Relaxed structures: Cd4Hg3Te7

One point defect at a time was put into Cd4Hg3Te7: Hg vacancy (site 3 of 3); Cd-on-Hg antisite (site 3 of 3). The perfect cell has 28 atoms. Its lattice was held, and the atoms relaxed.

Cd4Hg3Te7 (P1), relaxed in r2SCAN (VASP):
28
Lattice="0 -9.297 0 10.1083 -2.3243 0.0023 -4.2538 4.6485 10.5431" pbc="T T T"
Cd 0.004 -9.297 0
Cd 0.004 -4.648 0
Te 5.313 -9.297 1.14
Te 5.313 -4.648 1.14
Cd 3.723 -6.973 1.504
Cd 3.723 -2.324 1.504
Te 9.035 -6.973 2.63
Te 9.035 -2.325 2.63
Cd 7.45 -9.297 3.011
Cd 7.45 -4.649 3.011
Te 2.66 -6.973 4.14
Te 2.66 -2.324 4.14
Hg 1.062 -4.649 4.52
Hg 1.062 0 4.52
Te 6.397 -4.648 5.648
Te 6.397 0 5.648
Hg 4.792 -6.973 6.023
Hg 4.792 -2.324 6.023
Te -0.005 -4.648 7.159
Te -0.005 0 7.159
Cd -1.59 -2.324 7.536
Cd -1.59 2.325 7.536
Te 3.731 -6.973 8.663
Te 3.731 -2.324 8.663
Hg 2.133 -4.649 9.04
Hg 2.133 0 9.04
Te -2.66 -2.324 10.168
Te -2.66 2.324 10.168

Cd4Hg3Te7 (P1), relaxed in PBEsol (VASP):
28
Lattice="0 -9.2099 0 10.0097 -2.3025 0.0029 -4.2116 4.6049 10.4439" pbc="T T T"
Cd 0.001 -4.605 -0.001
Cd 0.001 0 -0.001
Te 5.258 -9.21 1.131
Te 5.258 -4.605 1.131
Cd 3.682 -6.908 1.49
Cd 3.682 -2.303 1.49
Te 8.947 -6.907 2.606
Te 8.947 -2.302 2.606
Cd 7.376 -9.209 2.983
Cd 7.376 -4.604 2.983
Te 2.638 -6.907 4.104
Te 2.638 -2.302 4.104
Hg 1.055 -4.604 4.474
Hg 1.055 0.001 4.474
Te 6.337 -4.605 5.596
Te 6.337 0 5.596
Hg 4.751 -6.908 5.969
Hg 4.751 -2.303 5.969
Te -0.002 -4.605 7.089
Te -0.002 0 7.089
Cd -1.572 -2.303 7.466
Cd -1.572 2.302 7.466
Te 3.693 -6.908 8.58
Te 3.693 -2.303 8.58
Hg 2.11 -4.605 8.958
Hg 2.11 0 8.958
Te -2.636 -2.302 10.071
Te -2.636 2.303 10.071

Cd4Hg3Te7 (P1), relaxed in vdW-DF2 (VASP):
28
Lattice="0 -9.6949 0 10.5398 -2.4237 0.0013 -4.4364 4.8474 10.9941" pbc="T T T"
Te 5.519 -9.695 1.214
Te 5.519 -4.848 1.214
Cd 3.871 -7.271 1.57
Cd 3.871 -2.424 1.57
Te 9.4 -7.271 2.712
Te 9.4 -2.424 2.712
Cd 7.768 -9.695 3.126
Cd 7.768 -4.847 3.126
Te 2.774 -7.272 4.309
Te 2.774 -2.425 4.309
Hg 1.085 -4.849 4.709
Hg 1.085 -0.002 4.709
Te 6.71 -4.848 5.879
Te 6.71 0 5.879
Hg 5.015 -7.271 6.268
Hg 5.015 -2.424 6.268
Te -0.022 -4.847 7.478
Te -0.022 0 7.478
Cd -1.657 -2.424 7.874
Cd -1.657 2.423 7.874
Te 3.909 -7.272 9.036
Te 3.909 -2.424 9.036
Hg 2.222 -4.848 9.445
Hg 2.222 0 9.445
Te -2.775 -2.422 10.606
Te -2.775 2.426 10.606
Cd -4.423 -4.845 10.988
Cd -4.423 0.002 10.988

Cd4Hg3Te7 (P1), relaxed in WC (SIESTA):
28
Lattice="0 -9.1434 0 9.9848 -2.2858 -0.0027 -4.207 4.5717 10.3989" pbc="T T T"
Cd 9.98 -6.855 0.005
Cd 9.98 -2.284 0.005
Te 5.247 -9.143 1.101
Te 5.247 -4.571 1.101
Cd 3.672 -6.857 1.495
Cd 3.672 -2.285 1.495
Te -1.052 -4.575 2.606
Te -1.052 -0.003 2.606
Cd 7.345 -9.147 2.953
Cd 7.345 -4.575 2.953
Te 2.631 -6.857 4.095
Te 2.631 -2.286 4.095
Hg 1.052 -4.571 4.457
Hg 1.052 0 4.457
Te 6.31 -4.571 5.562
Te 6.31 0 5.562
Hg 4.742 -6.857 5.94
Hg 4.742 -2.285 5.94
Te -0.001 -4.572 7.056
Te -0.001 -0.001 7.056
Cd -1.586 -2.287 7.433
Cd -1.586 2.285 7.433
Te 3.683 -6.857 8.535
Te 3.683 -2.285 8.535
Hg 2.107 -4.571 8.906
Hg 2.107 0.001 8.906
Te -2.634 -2.284 10.032
Te -2.634 2.288 10.032

A neutral Hg vacancy (site 3 of 3) in Cd4Hg3Te7 (P1), 28-atom cell, relaxed in r2SCAN (VASP):
27
Lattice="0 -9.297 0 10.1083 -2.3243 0.0023 -4.2538 4.6485 10.5431" pbc="T T T"
Cd -0.005 -4.653 0.03
Cd 10.066 -2.326 0.088
Te 5.331 -9.291 1.154
Te 5.321 -4.638 1.178
Cd 3.7 -6.964 1.625
Cd 3.696 -2.319 1.603
Te -1.034 -4.653 2.68
Te -0.884 0.006 2.774
Cd 7.515 -9.378 3.014
Cd 7.543 -4.572 3.009
Te 2.505 -7.172 4.188
Te 2.508 -2.109 4.175
Hg 1.361 -4.638 4.425
Te 6.371 -4.649 5.646
Te 6.385 0.001 5.661
Hg 4.689 -2.339 5.92
Hg 4.685 -6.964 5.951
Te 0.064 -0.008 6.922
Te -0.003 -4.65 7.087
Cd -1.541 -2.258 7.532
Cd -1.532 2.249 7.526
Te 3.704 -6.999 8.677
Te 3.715 -2.302 8.66
Hg 2.096 -4.646 8.995
Hg 1.943 -0.015 8.983
Te -2.638 -2.332 10.173
Te -2.64 2.326 10.168

A neutral Hg vacancy (site 3 of 3) in Cd4Hg3Te7 (P1), 28-atom cell, relaxed in PBEsol (VASP):
27
Lattice="0 -9.2099 0 10.0097 -2.3025 0.0029 -4.2116 4.6049 10.4439" pbc="T T T"
Cd 0.002 -4.611 0.024
Cd -0.036 -0.002 0.095
Te 5.278 -9.208 1.154
Te 5.268 -4.591 1.162
Cd 3.661 -6.897 1.622
Cd 3.648 -2.299 1.602
Te -1.029 -4.611 2.65
Te -0.823 0.002 2.787
Cd 7.453 -9.308 2.986
Cd 7.472 -4.516 2.974
Te 2.451 -2.066 4.144
Te 2.456 -7.122 4.157
Hg 1.311 -4.594 4.394
Te 6.302 -4.602 5.585
Te 6.321 0 5.605
Hg 4.637 -6.9 5.899
Hg 4.634 -2.312 5.866
Te 0.092 -0.008 6.806
Te -0.004 -4.607 7.022
Cd -1.523 -2.223 7.443
Cd -1.509 2.214 7.442
Te 3.673 -6.933 8.601
Te 3.677 -2.28 8.578
Hg 2.074 -4.603 8.927
Hg 1.931 -0.011 8.893
Te -2.602 -2.312 10.069
Te -2.608 2.304 10.064

A neutral Hg vacancy (site 3 of 3) in Cd4Hg3Te7 (P1), 28-atom cell, relaxed in vdW-DF2 (VASP):
27
Lattice="0 -9.6949 0 10.5398 -2.4237 0.0013 -4.4364 4.8474 10.9941" pbc="T T T"
Cd -0.002 -4.854 0.031
Cd -0.031 0 0.1
Te 5.55 -9.695 1.233
Te 5.521 -4.836 1.259
Cd 3.851 -7.274 1.709
Cd 3.84 -2.41 1.685
Te -1.093 -4.851 2.769
Te -0.906 0.004 2.901
Cd 7.849 -9.785 3.14
Cd 7.871 -4.764 3.121
Te 2.577 -2.151 4.345
Te 2.576 -7.529 4.361
Hg 1.468 -4.838 4.578
Te 6.672 -4.848 5.872
Te 6.698 0.007 5.895
Hg 4.893 -2.431 6.145
Hg 4.875 -7.261 6.199
Te 0.05 -0.006 7.191
Te -0.027 -4.848 7.387
Cd -1.603 -2.349 7.864
Cd -1.59 2.345 7.866
Te 3.892 -2.399 9.033
Te 3.879 -7.303 9.071
Hg 2.171 -4.842 9.375
Hg 1.999 -0.024 9.37
Te -2.748 -2.429 10.614
Te -2.754 2.423 10.609

A neutral Hg vacancy (site 3 of 3) in Cd4Hg3Te7 (P1), 28-atom cell, relaxed in WC (SIESTA):
27
Lattice="0 -9.1434 0 9.9848 -2.2858 -0.0027 -4.207 4.5717 10.3989" pbc="T T T"
Cd 0.011 -4.584 0.019
Cd -0.04 0 0.131
Te 5.276 -9.151 1.148
Te 5.251 -4.55 1.123
Cd 3.615 -2.276 1.628
Cd 3.65 -6.853 1.656
Te -1.048 -4.575 2.627
Cd 7.45 -4.445 2.938
Te -0.73 -0.008 2.851
Cd 7.457 -9.283 2.962
Te 2.403 -2.035 4.149
Te 2.421 -7.084 4.17
Hg 1.239 -4.563 4.35
Te 6.248 -4.56 5.534
Te 6.302 -0.006 5.566
Hg 4.615 -2.269 5.84
Hg 4.64 -6.871 5.871
Te 0.111 -0.012 6.724
Te -0.005 -4.568 6.989
Cd -1.545 -2.193 7.378
Cd -1.501 2.188 7.396
Te 3.662 -2.269 8.533
Te 3.668 -6.878 8.564
Hg 1.945 -0.006 8.823
Hg 2.062 -4.572 8.893
Te -2.582 -2.302 10.024
Te -2.603 2.291 10.013

A neutral Cd-on-Hg antisite (site 3 of 3) in Cd4Hg3Te7 (P1), 28-atom cell, relaxed in r2SCAN (VASP):
28
Lattice="0 -9.297 0 10.1083 -2.3243 0.0023 -4.2538 4.6485 10.5431" pbc="T T T"
Cd 0.003 0 0.002
Te 5.312 -9.297 1.141
Te 5.314 -4.648 1.139
Cd 3.723 -6.971 1.506
Cd 3.722 -2.326 1.505
Te 9.034 -6.973 2.629
Te -1.063 0 2.636
Cd 7.45 -9.3 3.01
Cd 7.45 -4.646 3.01
Te 2.657 -6.977 4.14
Te 2.657 -2.321 4.139
Hg 1.061 -4.649 4.52
Cd 1.064 0 4.524
Te 6.396 -4.649 5.648
Te 6.397 0 5.648
Hg 4.792 -6.973 6.023
Hg 4.792 -2.325 6.021
Te -0.006 -4.648 7.159
Te -0.003 0 7.154
Cd -1.591 -2.322 7.536
Cd -1.59 2.323 7.536
Te 3.731 -6.972 8.663
Te 3.73 -2.325 8.662
Hg 2.131 -4.648 9.041
Hg 2.135 0 9.041
Te -2.659 -2.324 10.167
Te -2.66 2.325 10.167
Cd -4.249 0 10.542

A neutral Cd-on-Hg antisite (site 3 of 3) in Cd4Hg3Te7 (P1), 28-atom cell, relaxed in PBEsol (VASP):
28
Lattice="0 -9.2099 0 10.0097 -2.3025 0.0029 -4.2116 4.6049 10.4439" pbc="T T T"
Cd 0.004 -9.209 0.001
Te 5.259 -9.21 1.132
Te 5.26 -4.605 1.129
Cd 3.684 -6.906 1.494
Cd 3.683 -2.304 1.493
Te 8.946 -6.907 2.603
Te 8.956 -2.302 2.612
Cd 7.378 -9.212 2.981
Cd 7.377 -4.602 2.981
Te 2.631 -6.91 4.104
Te 2.63 -2.298 4.102
Hg 1.048 -4.604 4.476
Cd 1.052 0.001 4.48
Te 6.334 -4.606 5.594
Te 6.336 -0.001 5.594
Hg 4.748 -6.909 5.966
Hg 4.748 -2.303 5.965
Te -0.003 -4.605 7.092
Te -0.001 -0.001 7.087
Cd -1.574 -2.302 7.464
Cd -1.572 2.3 7.465
Te 3.696 -6.907 8.582
Te 3.694 -2.303 8.58
Hg 2.112 -4.605 8.96
Hg 2.115 0.001 8.959
Te -2.632 -2.302 10.071
Te -2.633 2.303 10.07
Cd -4.207 0 10.441

A neutral Cd-on-Hg antisite (site 3 of 3) in Cd4Hg3Te7 (P1), 28-atom cell, relaxed in vdW-DF2 (VASP):
28
Lattice="0 -9.6949 0 10.5398 -2.4237 0.0013 -4.4364 4.8474 10.9941" pbc="T T T"
Cd 0.019 -9.692 0
Te 5.522 -9.697 1.218
Te 5.519 -4.845 1.215
Cd 3.874 -7.271 1.578
Cd 3.868 -2.423 1.576
Te 9.398 -7.271 2.708
Te 9.429 -2.424 2.734
Cd 7.774 -9.702 3.126
Cd 7.771 -4.84 3.125
Te 2.756 -7.291 4.311
Te 2.754 -2.407 4.31
Hg 1.082 -4.85 4.708
Cd 1.091 -0.002 4.712
Te 6.699 -4.848 5.876
Te 6.709 0.001 5.878
Hg 5.005 -7.274 6.27
Hg 5.007 -2.42 6.264
Te -0.024 -4.847 7.479
Te -0.013 -0.001 7.45
Cd -1.659 -2.418 7.865
Cd -1.653 2.418 7.869
Te 3.91 -7.271 9.044
Te 3.908 -2.424 9.036
Hg 2.221 -4.847 9.446
Hg 2.218 -0.001 9.443
Te -2.767 -2.421 10.603
Te -2.77 2.424 10.602
Cd -4.42 0.001 10.986

A neutral Cd-on-Hg antisite (site 3 of 3) in Cd4Hg3Te7 (P1), 28-atom cell, relaxed in WC (SIESTA):
28
Lattice="0 -9.1434 0 9.9848 -2.2858 -0.0027 -4.207 4.5717 10.3989" pbc="T T T"
Cd 0.014 -9.142 0.002
Cd 0.001 -4.57 0.005
Te 5.25 -9.141 1.107
Te 5.242 -4.573 1.105
Cd 3.666 -6.862 1.502
Cd 3.671 -2.28 1.502
Te -1.045 -4.57 2.604
Te 8.912 -2.29 2.582
Cd 7.351 -9.135 2.959
Cd 7.34 -4.583 2.96
Te 2.622 -6.866 4.099
Te 2.622 -2.28 4.098
Cd 1.02 -0.001 4.436
Hg 1.055 -4.573 4.46
Te 6.302 -4.573 5.565
Te 6.311 0.002 5.564
Hg 4.735 -6.862 5.946
Hg 4.739 -2.281 5.938
Te 0 -4.571 7.056
Te 0.013 -0.001 7.056
Cd -1.579 -2.281 7.421
Cd -1.577 2.28 7.424
Te 3.686 -6.853 8.543
Te 3.686 -2.289 8.537
Hg 2.102 -4.57 8.911
Hg 2.118 0 8.915
Te -2.626 -2.281 10.024
Te -2.624 2.284 10.026
